Relaxed structures: CaCd2P2

Films of CaCd2P2 with (11-20) faces were cut to different thicknesses. Each has the bulk's composition, and bare surfaces. The in-plane lattice was held at the bulk's, and all atoms relaxed.

CaCd2P2 (P-3m1), relaxed in r2SCAN (VASP):
{"group": "P-3m1", "cell": {"a": 4.291, "c": 7.047}, "sites": [["Ca", "1a", 0, 0, 0], ["Cd", "2d", "1/3", "2/3", 0.6384], ["P", "2d", "1/3", "2/3", 0.2408]]}

The (11-20) surface of CaCd2P2 (P-3m1), 4.3 Å film, relaxed in r2SCAN (VASP):
10
Lattice="7.0474 0 0 0 7.4328 0 0 0 15.1581" pbc="T T F"
P 5.296 1.323 6.427
P 1.751 6.11 6.427
Cd 2.623 1.126 6.676
Cd 4.425 6.307 6.676
Ca 0 3.716 6.896
Ca 0 0 8.262
Cd 4.425 2.591 8.482
Cd 2.623 4.842 8.482
P 1.751 2.393 8.731
P 5.296 5.04 8.731

The (11-20) surface of CaCd2P2 (P-3m1), 4.3 Å film, relaxed in PBE (GPAW):
10
Lattice="7.0614 0 0 0 7.4635 0 0 0 15.1581" pbc="T T F"
P 5.308 1.326 6.415
P 1.753 6.137 6.415
Cd 2.623 1.138 6.668
Cd 4.438 6.326 6.668
Ca 0 3.732 6.909
Ca 0 0 8.249
Cd 4.438 2.594 8.49
Cd 2.623 4.869 8.49
P 1.753 2.405 8.743
P 5.308 5.058 8.743

The (11-20) surface of CaCd2P2 (P-3m1), 6.5 Å film, relaxed in r2SCAN (VASP):
15
Lattice="7.0474 0 0 0 7.4328 0 0 0 17.3161" pbc="T T F"
P 5.231 1.337 6.367
P 1.816 6.096 6.367
Cd 2.629 1.11 6.678
Ca 0 3.716 6.661
Cd 4.418 6.322 6.678
Ca 0 0 8.658
Cd 4.632 2.391 8.658
P 1.639 2.513 8.658
P 5.408 4.92 8.658
Cd 2.415 5.042 8.658
Cd 2.629 1.11 10.638
Cd 4.418 6.322 10.638
Ca 0 3.716 10.656
P 5.231 1.337 10.949
P 1.816 6.096 10.949

The (11-20) surface of CaCd2P2 (P-3m1), 6.5 Å film, relaxed in PBE (GPAW):
15
Lattice="7.0614 0 0 0 7.4635 0 0 0 17.3161" pbc="T T F"
P 5.237 1.346 6.345
P 1.824 6.118 6.345
Cd 2.625 1.117 6.663
Ca 0 3.732 6.665
Cd 4.436 6.346 6.663
Ca 0 0 8.658
Cd 4.651 2.387 8.658
P 1.638 2.529 8.658
P 5.423 4.934 8.658
Cd 2.41 5.077 8.658
Cd 2.625 1.117 10.653
Ca 0 3.732 10.651
Cd 4.436 6.346 10.653
P 5.237 1.346 10.972
P 1.824 6.118 10.972

The (11-20) surface of CaCd2P2 (P-3m1), 8.6 Å film, relaxed in r2SCAN (VASP):
20
Lattice="7.0474 0 0 0 7.4328 0 0 0 19.4742" pbc="T T F"
P 5.253 1.329 6.422
P 1.795 6.104 6.422
Cd 2.641 1.123 6.68
Ca 0 3.716 6.732
Cd 4.407 6.31 6.68
Ca 0 0 8.499
P 1.675 2.493 8.653
Cd 4.546 2.456 8.656
P 5.373 4.94 8.653
Cd 2.501 4.977 8.656
P 5.373 1.223 10.821
Cd 2.501 1.261 10.818
P 1.675 6.209 10.821
Cd 4.546 6.172 10.818
Ca 0 3.716 10.975
Ca 0 0 12.742
Cd 4.407 2.594 12.794
Cd 2.641 4.839 12.794
P 1.795 2.388 13.052
P 5.253 5.045 13.052

The (11-20) surface of CaCd2P2 (P-3m1), 8.6 Å film, relaxed in PBE (GPAW):
20
Lattice="7.0614 0 0 0 7.4635 0 0 0 19.4742" pbc="T T F"
P 5.262 1.335 6.399
P 1.799 6.128 6.399
Cd 2.64 1.132 6.661
Ca 0 3.732 6.737
Cd 4.422 6.332 6.661
Ca 0 0 8.487
Cd 4.558 2.462 8.649
Cd 2.503 5.002 8.649
P 1.673 2.506 8.65
P 5.388 4.958 8.65
P 5.388 1.226 10.824
Cd 2.503 1.27 10.825
P 1.673 6.238 10.824
Cd 4.558 6.193 10.825
Ca 0 3.732 10.987
Ca 0 0 12.738
Cd 4.422 2.6 12.813
Cd 2.64 4.863 12.813
P 1.799 2.396 13.075
P 5.262 5.067 13.075
